Relaxed structures: GeSb2Se4

One point defect at a time was put into GeSb2Se4: Se-on-Ge antisite; Se vacancy (next to 3 Ge); Sb vacancy (site 2 of 2). The perfect cell has 28 atoms. Its lattice was held, and the atoms relaxed.

A neutral Se vacancy (next to 3 Ge) in GeSb2Se4 (R3m), 28-atom cell, relaxed in rev-vdW-DF2 (VASP):
{"group": "R3m", "cell": {"a": 8.043, "c": 38.937}, "sites": [["Ge", "3a", 0, 0, 0.9304], ["Ge", "9b", 0.0211, 0.5106, 0.9307], ["Sb", "3a", 0, 0, 0.0697], ["Sb", "3a", 0, 0, 0.5006], ["Sb", "9b", 0.167, 0.3341, 0.8358], ["Sb", "9b", 0.1671, 0.3341, 0.4044], ["Se", "3a", 0, 0, 0.2197], ["Se", "3a", 0, 0, 0.3653], ["Se", "3a", 0, 0, 0.791], ["Se", "9b", 0.1667, 0.3333, 0.6973], ["Se", "9b", 0.1675, 0.3349, 0.1211], ["Se", "9b", 0.168, 0.3361, 0.5432], ["Se", "9b", 0.1685, 0.3371, 0.9647]]}
